Relaxed structures: Ga3B3As4Bi2

A uniaxial stress strained Ga3B3As4Bi2 along [11-20]. Positive strain is tensile. Indices refer to the conventional cell of the ordered crystal (P3m1). The atoms and the rest of the lattice relaxed, so that the only stress is the imposed one.

Ga3B3As4Bi2 (P3m1), relaxed in PBEsol (GPAW) (doubtful: the result may have an error that comes from the set-up or the analysis):
{"group": "P3m1", "cell": {"a": 3.862, "c": 19.078}, "sites": [["As", "1a", 0, 0, 0.7167], ["As", "1b", "1/3", "2/3", 0.3637], ["As", "1c", "2/3", "1/3", 0.0583], ["As", "1c", "2/3", "1/3", 0.5405], ["B", "1a", 0, 0, 0.3325], ["B", "1a", 0, 0, 0.8246], ["B", "1c", "2/3", "1/3", 0.1666], ["Bi", "1a", 0, 0, 0.2083], ["Bi", "1b", "1/3", "2/3", 0.8674], ["Ga", "1b", "1/3", "2/3", 0.0099], ["Ga", "1b", "1/3", "2/3", 0.4929], ["Ga", "1c", "2/3", "1/3", 0.6685]]}

Ga3B3As4Bi2 (P3m1), +1.5% uniaxial strain along [11-20], relaxed in r2SCAN (VASP) (doubtful: the result may have an error that comes from the set-up or the analysis):
{"group": "Cm", "cell": {"a": 6.673, "b": 3.928, "c": 19.036, "beta": 90.25}, "sites": [["As", "2a", 0.167, 0.5, 0.285], ["As", "2a", 0.3335, 0, 0.4595], ["As", "2a", 0.3344, 0, 0.9428], ["As", "2a", 0.4997, 0.5, 0.6343], ["B", "2a", 0.1658, 0.5, 0.1766], ["B", "2a", 0.1683, 0.5, 0.6665], ["B", "2a", 0.3332, 0, 0.8341], ["Bi", "2a", 0.0008, 0, 0.1331], ["Bi", "2a", 0.168, 0.5, 0.7916], ["Ga", "2a", 0.3316, 0, 0.3315], ["Ga", "2a", 0.4984, 0.5, 0.5054], ["Ga", "2a", 0.4992, 0.5, 0.9897]]}

Ga3B3As4Bi2 (P3m1), +1.5% uniaxial strain along [11-20], relaxed in PBEsol (GPAW) (doubtful: the result may have an error that comes from the set-up or the analysis):
{"group": "Cm", "cell": {"a": 6.657, "b": 3.92, "c": 19.04, "beta": 90.28}, "sites": [["As", "2a", 0.1675, 0.5, 0.2836], ["As", "2a", 0.334, 0, 0.4597], ["As", "2a", 0.3345, 0, 0.9419], ["As", "2a", 0.4997, 0.5, 0.6362], ["B", "2a", 0.1657, 0.5, 0.1753], ["B", "2a", 0.1678, 0.5, 0.6675], ["B", "2a", 0.3327, 0, 0.8334], ["Bi", "2a", 0.0007, 0, 0.1327], ["Bi", "2a", 0.1676, 0.5, 0.7918], ["Ga", "2a", 0.332, 0, 0.3313], ["Ga", "2a", 0.4988, 0.5, 0.5068], ["Ga", "2a", 0.4991, 0.5, 0.9899]]}

Ga3B3As4Bi2 (P3m1), +3% uniaxial strain along [11-20], relaxed in r2SCAN (VASP) (doubtful: the result may have an error that comes from the set-up or the analysis):
{"group": "Cm", "cell": {"a": 6.648, "b": 3.986, "c": 19.0, "beta": 90.5}, "sites": [["As", "2a", 0.1677, 0.5, 0.2852], ["As", "2a", 0.3341, 0, 0.4597], ["As", "2a", 0.3351, 0, 0.943], ["As", "2a", 0.4991, 0.5, 0.6343], ["B", "2a", 0.1654, 0.5, 0.1765], ["B", "2a", 0.1693, 0.5, 0.6665], ["B", "2a", 0.3329, 0, 0.834], ["Bi", "2a", 0.0013, 0, 0.1332], ["Bi", "2a", 0.1687, 0.5, 0.7917], ["Ga", "2a", 0.3307, 0, 0.3314], ["Ga", "2a", 0.4973, 0.5, 0.5051], ["Ga", "2a", 0.4983, 0.5, 0.9895]]}

Ga3B3As4Bi2 (P3m1), +3% uniaxial strain along [11-20], relaxed in PBEsol (GPAW) (doubtful: the result may have an error that comes from the set-up or the analysis):
{"group": "Cm", "cell": {"a": 6.629, "b": 3.978, "c": 18.999, "beta": 90.55}, "sites": [["As", "2a", 0.1681, 0.5, 0.2838], ["As", "2a", 0.3346, 0, 0.4598], ["As", "2a", 0.3353, 0, 0.942], ["As", "2a", 0.4994, 0.5, 0.6362], ["B", "2a", 0.1652, 0.5, 0.1753], ["B", "2a", 0.1688, 0.5, 0.6674], ["B", "2a", 0.3324, 0, 0.8333], ["Bi", "2a", 0.0012, 0, 0.1329], ["Bi", "2a", 0.1683, 0.5, 0.7919], ["Ga", "2a", 0.3308, 0, 0.3311], ["Ga", "2a", 0.4976, 0.5, 0.5065], ["Ga", "2a", 0.4982, 0.5, 0.9897]]}

Ga3B3As4Bi2 (P3m1), +4.5% uniaxial strain along [11-20], relaxed in r2SCAN (VASP) (doubtful: the result may have an error that comes from the set-up or the analysis):
{"group": "Cm", "cell": {"a": 6.622, "b": 4.044, "c": 18.965, "beta": 90.77}, "sites": [["As", "2a", 0.1685, 0.5, 0.2854], ["As", "2a", 0.3348, 0, 0.4599], ["As", "2a", 0.3357, 0, 0.9431], ["As", "2a", 0.4983, 0.5, 0.6343], ["B", "2a", 0.1651, 0.5, 0.1765], ["B", "2a", 0.1701, 0.5, 0.6664], ["B", "2a", 0.3324, 0, 0.8338], ["Bi", "2a", 0.0018, 0, 0.1333], ["Bi", "2a", 0.1691, 0.5, 0.7918], ["Ga", "2a", 0.3301, 0, 0.3313], ["Ga", "2a", 0.4966, 0.5, 0.5049], ["Ga", "2a", 0.4974, 0.5, 0.9892]]}

Ga3B3As4Bi2 (P3m1), +4.5% uniaxial strain along [11-20], relaxed in PBEsol (GPAW) (doubtful: the result may have an error that comes from the set-up or the analysis):
{"group": "Cm", "cell": {"a": 6.599, "b": 4.036, "c": 18.962, "beta": 90.85}, "sites": [["As", "2a", 0.1685, 0.5, 0.284], ["As", "2a", 0.3354, 0, 0.46], ["As", "2a", 0.3361, 0, 0.9422], ["As", "2a", 0.4992, 0.5, 0.6362], ["B", "2a", 0.1647, 0.5, 0.1753], ["B", "2a", 0.1697, 0.5, 0.6673], ["B", "2a", 0.3321, 0, 0.8332], ["Bi", "2a", 0.0018, 0, 0.1331], ["Bi", "2a", 0.1692, 0.5, 0.792], ["Ga", "2a", 0.3295, 0, 0.331], ["Ga", "2a", 0.4966, 0.5, 0.5062], ["Ga", "2a", 0.4973, 0.5, 0.9895]]}

Ga3B3As4Bi2 (P3m1), +4.5% uniaxial strain along [11-20], other dimensions held, relaxed in r2SCAN (VASP) (doubtful: the result may have an error that comes from the set-up or the analysis):
{"group": "Cm", "cell": {"a": 6.702, "b": 4.044, "c": 19.071, "beta": 90.0}, "sites": [["As", "2a", 0.1667, 0.5, 0.7146], ["As", "2a", 0.3346, 0, 0.057], ["As", "2a", 0.335, 0, 0.5402], ["As", "2a", 0.4993, 0.5, 0.3658], ["B", "2a", 0.1659, 0.5, 0.8233], ["B", "2a", 0.171, 0.5, 0.3334], ["B", "2a", 0.333, 0, 0.166], ["Bi", "2a", 0.0024, 0, 0.8666], ["Bi", "2a", 0.1693, 0.5, 0.2082], ["Ga", "2a", 0.3286, 0, 0.6688], ["Ga", "2a", 0.4968, 0.5, 0.011], ["Ga", "2a", 0.4974, 0.5, 0.4952]]}

Ga3B3As4Bi2 (P3m1), +4.5% uniaxial strain along [11-20], other dimensions held, relaxed in PBEsol (GPAW) (doubtful: the result may have an error that comes from the set-up or the analysis):
{"group": "Cm", "cell": {"a": 6.689, "b": 4.036, "c": 19.078, "beta": 90.0}, "sites": [["As", "2a", 0.1676, 0.5, 0.716], ["As", "2a", 0.334, 0, 0.0578], ["As", "2a", 0.3357, 0, 0.5401], ["As", "2a", 0.4999, 0.5, 0.364], ["B", "2a", 0.166, 0.5, 0.8245], ["B", "2a", 0.1705, 0.5, 0.3324], ["B", "2a", 0.3322, 0, 0.1666], ["Bi", "2a", 0.0027, 0, 0.8668], ["Bi", "2a", 0.1688, 0.5, 0.2079], ["Ga", "2a", 0.3292, 0, 0.6691], ["Ga", "2a", 0.4958, 0.5, 0.0107], ["Ga", "2a", 0.4976, 0.5, 0.4941]]}
